Relaxed structures: Ti2Co3Al3

In Ti2Co3Al3, one Al atom in 12 (12-fold site) was replaced by Si, Zn or Pb. All runs used one cell of 32 atoms, in which the atoms and the lattice relaxed.

Ti2Co3Al3 (P4mm), relaxed in r2SCAN+SOC:
{"group": "P4mm", "cell": {"a": 3.766, "c": 7.406}, "sites": [["Al", "1b", 0.5, 0.5, 0.9571], ["Al", "2c", 0, 0.5, 0.2671], ["Co", "1b", 0.5, 0.5, 0.5108], ["Co", "2c", 0, 0.5, 0.7414], ["Ti", "1a", 0, 0, 0.5349], ["Ti", "1a", 0, 0, 0.9802]]}

Ti2Co3Al3 (P4mm), relaxed in HSE06:
{"group": "P4mm", "cell": {"a": 3.757, "c": 7.398}, "sites": [["Al", "1b", 0.5, 0.5, 0.9516], ["Al", "2c", 0, 0.5, 0.2674], ["Co", "1b", 0.5, 0.5, 0.5105], ["Co", "2c", 0, 0.5, 0.7424], ["Ti", "1a", 0, 0, 0.538], ["Ti", "1a", 0, 0, 0.9805]]}

Si substituting for Al (12-fold site) in Ti2Co3Al3 (P4mm), 1 in 12, relaxed in r2SCAN:
32
Lattice="0 -7.5304 0 -7.5107 0 0 -3.7553 3.7652 -7.3783" pbc="T T T"
Al -9.388 -3.765 -5.397
Al -5.633 -3.765 -5.423
Al -7.5 -1.878 -5.409
Al -3.766 -1.878 -5.409
Al -9.388 0 -5.416
Si -5.633 0 -5.355
Al -7.5 1.878 -5.409
Al -3.766 1.878 -5.409
Co -5.633 -5.675 -3.625
Co -1.878 -5.646 -3.603
Co -5.633 -1.855 -3.625
Co -1.878 -1.885 -3.603
Ti -7.504 -3.765 -3.434
Ti -3.762 -3.765 -3.434
Ti -7.503 0 -3.445
Ti -3.763 0 -3.445
Co -7.505 -5.65 -1.917
Co -3.761 -5.65 -1.917
Co -5.633 -3.765 -1.922
Co -1.878 -3.765 -1.91
Co -7.505 -1.88 -1.917
Co -3.761 -1.88 -1.917
Co -5.633 0 -1.892
Co -1.878 0 -1.939
Al -1.878 -5.688 -0.353
Al -1.878 -1.842 -0.353
Al -5.633 -5.605 -0.316
Al -5.633 -1.926 -0.316
Ti -3.68 -3.765 -0.084
Ti -0.075 -3.765 -0.084
Ti -7.481 0 -0.132
Ti -3.785 0 -0.132

Si substituting for Al (12-fold site) in Ti2Co3Al3 (P4mm), 1 in 12, relaxed in PBEsol:
32
Lattice="0 -7.5065 0 -7.4903 0 0 -3.7451 3.7533 -7.3493" pbc="T T T"
Al -9.363 -3.753 -5.374
Al -5.618 -3.753 -5.397
Al -7.479 -1.872 -5.386
Al -3.756 -1.872 -5.386
Al -9.363 0 -5.392
Al -7.479 1.872 -5.386
Al -3.756 1.872 -5.386
Si -5.618 0 -5.333
Co -5.618 -5.658 -3.61
Co -1.873 -5.628 -3.588
Co -1.873 -1.879 -3.588
Co -5.618 -1.848 -3.61
Ti -7.486 -3.753 -3.417
Ti -3.75 -3.753 -3.417
Ti -7.482 0 -3.428
Ti -3.753 0 -3.428
Co -7.485 -5.632 -1.913
Co -3.75 -5.632 -1.913
Co -5.618 -3.753 -1.92
Co -1.873 -3.753 -1.906
Co -7.485 -1.874 -1.913
Co -3.75 -1.874 -1.913
Co -5.618 0 -1.889
Co -1.873 0 -1.933
Al -1.873 -5.668 -0.342
Al -5.618 -5.587 -0.313
Al -5.618 -1.919 -0.313
Al -1.873 -1.838 -0.342
Ti -3.672 -3.753 -0.091
Ti -0.074 -3.753 -0.091
Ti -7.462 0 -0.139
Ti -3.774 0 -0.139

Si substituting for Al (12-fold site) in Ti2Co3Al3 (P4mm), 1 in 12, relaxed in r2SCAN+SOC:
32
Lattice="0 -7.5285 0 -7.5103 0 0 -3.7551 3.7642 -7.3804" pbc="T T T"
Al -9.388 -3.764 -5.398
Al -5.633 -3.764 -5.425
Al -7.499 -1.877 -5.41
Al -3.766 -1.877 -5.41
Al -9.388 0 -5.417
Si -5.633 0 -5.356
Al -7.499 1.877 -5.41
Al -3.766 1.877 -5.41
Co -5.633 -5.674 -3.63
Co -1.878 -5.643 -3.609
Co -5.633 -1.854 -3.63
Co -1.878 -1.885 -3.609
Ti -7.504 -3.764 -3.434
Ti -3.761 -3.764 -3.434
Ti -7.503 0 -3.445
Ti -3.762 0 -3.445
Co -7.504 -5.649 -1.915
Co -3.761 -5.649 -1.915
Co -5.633 -3.764 -1.922
Co -1.878 -3.764 -1.908
Co -7.504 -1.88 -1.915
Co -3.761 -1.88 -1.915
Co -5.633 0 -1.891
Co -1.878 0 -1.938
Al -1.878 -5.687 -0.35
Al -5.633 -5.603 -0.313
Al -5.633 -1.926 -0.313
Al -1.878 -1.842 -0.35
Ti -3.68 -3.764 -0.088
Ti -0.075 -3.764 -0.088
Ti -7.481 0 -0.136
Ti -3.785 0 -0.136

Si substituting for Al (12-fold site) in Ti2Co3Al3 (P4mm), 1 in 12, relaxed in HSE06:
32
Lattice="0 -7.5118 0 -7.4831 0 0 -3.7415 3.7559 -7.3799" pbc="T T T"
Al -9.354 -3.756 -5.389
Al -5.612 -3.756 -5.425
Al -7.473 -1.874 -5.406
Al -3.752 -1.874 -5.406
Al -9.354 0 -5.416
Al -7.473 1.874 -5.406
Al -3.752 1.874 -5.406
Si -5.612 0 -5.35
Co -5.612 -5.659 -3.635
Co -1.871 -5.629 -3.61
Co -5.612 -1.853 -3.635
Co -1.871 -1.882 -3.61
Ti -7.475 -3.756 -3.408
Ti -3.75 -3.756 -3.408
Ti -7.479 0 -3.419
Ti -3.746 0 -3.419
Co -7.476 -5.639 -1.911
Co -3.748 -5.639 -1.911
Co -5.612 -3.756 -1.921
Co -1.871 -3.756 -1.899
Co -7.476 -1.873 -1.911
Co -3.748 -1.873 -1.911
Co -5.612 0 -1.885
Co -1.871 0 -1.931
Al -1.871 -5.679 -0.397
Al -5.612 -5.58 -0.358
Al -5.612 -1.932 -0.358
Al -1.871 -1.833 -0.397
Ti -3.653 -3.756 -0.076
Ti -0.088 -3.756 -0.076
Ti -7.444 0 -0.136
Ti -3.781 0 -0.136

Zn substituting for Al (12-fold site) in Ti2Co3Al3 (P4mm), 1 in 12, relaxed in r2SCAN:
32
Lattice="0 -7.5271 0 -7.5013 0 0 -3.7507 3.7635 -7.423" pbc="T T T"
Al -9.377 -3.764 -5.451
Zn -5.626 0 -5.49
Al -5.626 -3.764 -5.438
Al -7.473 -1.862 -5.444
Al -3.779 -1.862 -5.444
Al -9.377 0 -5.423
Al -7.473 1.862 -5.444
Al -3.779 1.862 -5.444
Co -1.875 -5.652 -3.633
Co -5.626 -5.618 -3.608
Co -5.626 -1.909 -3.608
Co -1.875 -1.875 -3.633
Ti -7.51 -3.764 -3.461
Ti -3.742 -3.764 -3.461
Ti -7.457 0 -3.457
Ti -3.795 0 -3.457
Co -7.503 -5.644 -1.915
Co -3.749 -5.644 -1.915
Co -5.626 -3.764 -1.904
Co -1.875 -3.764 -1.911
Co -7.503 -1.883 -1.915
Co -3.749 -1.883 -1.915
Co -5.626 0 -1.905
Co -1.875 0 -1.93
Al -5.626 -5.664 -0.3
Al -1.875 -5.64 -0.315
Al -5.626 -1.864 -0.3
Al -1.875 -1.887 -0.315
Ti -7.472 -3.764 -0.177
Ti -3.78 -3.764 -0.177
Ti -7.52 0 -0.142
Ti -3.732 0 -0.142

Zn substituting for Al (12-fold site) in Ti2Co3Al3 (P4mm), 1 in 12, relaxed in PBEsol:
32
Lattice="0 -7.5024 0 -7.4753 0 0 -3.7377 3.7512 -7.3988" pbc="T T T"
Zn -5.607 0 -5.469
Al -9.344 -3.751 -5.429
Al -5.607 -3.751 -5.417
Al -7.445 -1.854 -5.423
Al -3.768 -1.854 -5.423
Al -9.344 0 -5.403
Al -7.445 1.854 -5.423
Al -3.768 1.854 -5.423
Co -5.607 -5.602 -3.594
Co -1.869 -5.633 -3.619
Co -5.607 -1.9 -3.594
Co -1.869 -1.869 -3.619
Ti -7.483 -3.751 -3.446
Ti -3.73 -3.751 -3.446
Ti -7.431 0 -3.443
Ti -3.782 0 -3.443
Co -7.477 -5.627 -1.914
Co -3.736 -5.627 -1.914
Co -5.607 -3.751 -1.903
Co -1.869 -3.751 -1.91
Co -7.477 -1.876 -1.914
Co -3.736 -1.876 -1.914
Co -5.607 0 -1.902
Co -1.869 0 -1.927
Al -5.607 -5.644 -0.298
Al -1.869 -5.62 -0.31
Al -5.607 -1.859 -0.298
Al -1.869 -1.883 -0.31
Ti -7.447 -3.751 -0.181
Ti -3.766 -3.751 -0.181
Ti -7.494 0 -0.147
Ti -3.719 0 -0.147

Zn substituting for Al (12-fold site) in Ti2Co3Al3 (P4mm), 1 in 12, relaxed in r2SCAN+SOC:
32
Lattice="0 -7.5252 0 -7.5008 0 0 -3.7504 3.7626 -7.4269" pbc="T T T"
Al -9.376 -3.763 -5.453
Zn -5.626 0 -5.492
Al -5.626 -3.763 -5.441
Al -7.473 -1.861 -5.446
Al -3.778 -1.861 -5.446
Al -9.376 0 -5.424
Al -7.473 1.861 -5.446
Al -3.778 1.861 -5.446
Co -1.875 -5.65 -3.636
Co -5.626 -5.617 -3.611
Co -5.626 -1.908 -3.611
Co -1.875 -1.875 -3.636
Ti -7.509 -3.763 -3.462
Ti -3.743 -3.763 -3.462
Ti -7.457 0 -3.458
Ti -3.795 0 -3.458
Co -7.502 -5.643 -1.916
Co -3.75 -5.643 -1.916
Co -5.626 -3.763 -1.904
Co -1.875 -3.763 -1.912
Co -7.502 -1.882 -1.916
Co -3.75 -1.882 -1.916
Co -5.626 0 -1.905
Co -1.875 0 -1.931
Al -5.626 -5.663 -0.303
Al -1.875 -5.637 -0.318
Al -5.626 -1.862 -0.303
Al -1.875 -1.888 -0.318
Ti -7.47 -3.763 -0.176
Ti -3.781 -3.763 -0.176
Ti -7.521 0 -0.142
Ti -3.73 0 -0.142

Zn substituting for Al (12-fold site) in Ti2Co3Al3 (P4mm), 1 in 12, relaxed in HSE06:
32
Lattice="0 -7.5137 0 -7.4854 0 0 -3.7427 3.7568 -7.4178" pbc="T T T"
Zn -5.614 0 -5.479
Al -9.357 -3.757 -5.442
Al -5.614 -3.757 -5.428
Al -7.461 -1.86 -5.434
Al -3.768 -1.86 -5.434
Al -9.357 0 -5.411
Al -7.461 1.86 -5.434
Al -3.768 1.86 -5.434
Co -5.614 -5.601 -3.611
Co -1.871 -5.641 -3.64
Co -5.614 -1.913 -3.611
Co -1.871 -1.872 -3.64
Ti -7.496 -3.757 -3.437
Ti -3.733 -3.757 -3.437
Ti -7.44 0 -3.427
Ti -3.788 0 -3.427
Co -7.486 -5.632 -1.903
Co -3.742 -5.632 -1.903
Co -5.614 -3.757 -1.886
Co -1.871 -3.757 -1.899
Co -7.486 -1.881 -1.903
Co -3.742 -1.881 -1.903
Co -5.614 0 -1.899
Co -1.871 0 -1.923
Al -1.871 -5.631 -0.358
Al -1.871 -1.882 -0.358
Al -5.614 -5.666 -0.34
Al -5.614 -1.848 -0.34
Ti -7.444 -3.757 -0.194
Ti -3.784 -3.757 -0.194
Ti -7.513 0 -0.142
Ti -3.715 0 -0.142

Pb substituting for Al (12-fold site) in Ti2Co3Al3 (P4mm), 1 in 12, relaxed in r2SCAN:
32
Lattice="0 -7.5893 0 -7.6021 0 0 -3.8011 3.7946 -7.4636" pbc="T T T"
Al -9.503 -3.795 -5.452
Al -5.702 -3.795 -5.465
Al -7.686 -1.948 -5.458
Al -3.717 -1.948 -5.458
Al -9.503 0 -5.464
Pb -5.702 0 -5.513
Al -7.686 1.948 -5.458
Al -3.717 1.948 -5.458
Co -1.901 -5.685 -3.642
Co -5.702 -5.636 -3.601
Co -5.702 -1.953 -3.601
Co -1.901 -1.904 -3.642
Ti -7.599 -3.795 -3.452
Ti -3.804 -3.795 -3.452
Ti -7.625 0 -3.43
Ti -3.778 0 -3.43
Co -1.901 0 -1.973
Co -7.591 -5.691 -1.934
Co -3.812 -5.691 -1.934
Co -5.702 -3.795 -1.901
Co -1.901 -3.795 -1.934
Co -7.591 -1.898 -1.934
Co -3.812 -1.898 -1.934
Co -5.702 0 -1.922
Al -1.901 -5.728 -0.437
Al -1.901 -1.862 -0.437
Al -5.702 -5.712 -0.331
Al -5.702 -1.877 -0.331
Ti -7.567 -3.795 -0.174
Ti -3.836 -3.795 -0.174
Ti -7.599 0 -0.119
Ti -3.804 0 -0.119

Pb substituting for Al (12-fold site) in Ti2Co3Al3 (P4mm), 1 in 12, relaxed in PBEsol:
32
Lattice="0 -7.5665 0 -7.5783 0 0 -3.7892 3.7832 -7.4317" pbc="T T T"
Pb -5.684 0 -5.491
Al -9.473 -3.783 -5.427
Al -5.684 -3.783 -5.439
Al -7.658 -1.942 -5.432
Al -3.709 -1.942 -5.432
Al -9.473 0 -5.439
Al -7.658 1.942 -5.432
Al -3.709 1.942 -5.432
Co -1.895 -5.668 -3.623
Co -5.684 -5.622 -3.585
Co -5.684 -1.944 -3.585
Co -1.895 -1.898 -3.623
Ti -7.577 -3.783 -3.432
Ti -3.791 -3.783 -3.432
Ti -7.599 0 -3.414
Ti -3.769 0 -3.414
Co -1.895 0 -1.965
Co -7.568 -5.675 -1.929
Co -3.799 -5.675 -1.929
Co -5.684 -3.783 -1.9
Co -1.895 -3.783 -1.927
Co -7.568 -1.891 -1.929
Co -3.799 -1.891 -1.929
Co -5.684 0 -1.92
Al -1.895 -5.71 -0.422
Al -1.895 -1.857 -0.422
Al -5.684 -5.694 -0.328
Al -5.684 -1.873 -0.328
Ti -7.544 -3.783 -0.182
Ti -3.823 -3.783 -0.182
Ti -7.575 0 -0.129
Ti -3.793 0 -0.129

Pb substituting for Al (12-fold site) in Ti2Co3Al3 (P4mm), 1 in 12, relaxed in r2SCAN+SOC:
32
Lattice="0 -7.5869 0 -7.5987 0 0 -3.7993 3.7934 -7.4648" pbc="T T T"
Al -9.498 -3.793 -5.452
Al -5.699 -3.793 -5.468
Al -7.681 -1.946 -5.458
Al -3.717 -1.946 -5.458
Al -9.498 0 -5.464
Pb -5.699 0 -5.513
Al -7.681 1.946 -5.458
Al -3.717 1.946 -5.458
Co -1.9 -5.683 -3.646
Co -5.699 -5.634 -3.606
Co -5.699 -1.953 -3.606
Co -1.9 -1.904 -3.646
Ti -7.595 -3.793 -3.452
Ti -3.803 -3.793 -3.452
Ti -7.619 0 -3.43
Ti -3.779 0 -3.43
Co -1.9 0 -1.974
Co -7.587 -5.689 -1.933
Co -3.811 -5.689 -1.933
Co -5.699 -3.793 -1.899
Co -1.9 -3.793 -1.932
Co -7.587 -1.898 -1.933
Co -3.811 -1.898 -1.933
Co -5.699 0 -1.92
Al -1.9 -5.728 -0.436
Al -1.9 -1.859 -0.436
Al -5.699 -5.71 -0.328
Al -5.699 -1.877 -0.328
Ti -7.565 -3.793 -0.176
Ti -3.833 -3.793 -0.176
Ti -7.596 0 -0.121
Ti -3.802 0 -0.121

Pb substituting for Al (12-fold site) in Ti2Co3Al3 (P4mm), 1 in 12, relaxed in HSE06:
32
Lattice="0 -7.5726 0 -7.5817 0 0 -3.7908 3.7863 -7.4557" pbc="T T T"
Al -5.686 -3.786 -5.455
Al -9.477 0 -5.457
Pb -5.686 0 -5.498
Al -9.477 -3.786 -5.44
Al -7.665 -1.94 -5.446
Al -3.707 -1.94 -5.446
Al -7.665 1.94 -5.446
Al -3.707 1.94 -5.446
Co -1.895 -5.673 -3.654
Co -1.895 -1.9 -3.654
Co -5.686 -5.61 -3.616
Co -5.686 -1.963 -3.616
Ti -7.577 -3.786 -3.428
Ti -3.795 -3.786 -3.428
Ti -7.613 0 -3.39
Ti -3.759 0 -3.39
Co -1.895 0 -1.97
Co -7.572 -5.675 -1.922
Co -3.8 -5.675 -1.922
Co -5.686 -3.786 -1.876
Co -1.895 -3.786 -1.912
Co -7.572 -1.897 -1.922
Co -3.8 -1.897 -1.922
Co -5.686 0 -1.921
Al -1.895 -5.728 -0.476
Al -1.895 -1.844 -0.476
Al -5.686 -5.716 -0.371
Al -5.686 -1.856 -0.371
Ti -7.542 -3.786 -0.194
Ti -3.831 -3.786 -0.194
Ti -7.58 0 -0.105
Ti -3.793 0 -0.105
